Relaxed structures: Ta2Cr3Fe

In Ta2Cr3Fe, every Fe atom was replaced by Ni, Cu or Ru. Each began in the structure of Ta2Cr3Fe, and the atoms and the lattice relaxed within its symmetry.

Ta2Cr3Ni (R-3m), relaxed in PBEsol (Quantum ESPRESSO):
{"group": "R-3m", "cell": {"a": 4.705, "c": 12.335}, "sites": [["Cr", "9d", 0, 0.5, 0.5], ["Ni", "3a", 0, 0, 0], ["Ta", "6c", 0, 0, 0.3776]]}

Ta2Cr3Cu (R-3m), relaxed in PBEsol (Quantum ESPRESSO):
{"group": "R-3m", "cell": {"a": 4.714, "c": 12.426}, "sites": [["Cr", "9d", 0, 0.5, 0.5], ["Cu", "3a", 0, 0, 0], ["Ta", "6c", 0, 0, 0.3782]]}

Ta2Cr3Ru (R-3m), relaxed in PBEsol (Quantum ESPRESSO):
{"group": "R-3m", "cell": {"a": 4.816, "c": 12.382}, "sites": [["Cr", "9d", 0, 0.5, 0.5], ["Ru", "3a", 0, 0, 0], ["Ta", "6c", 0, 0, 0.3766]]}
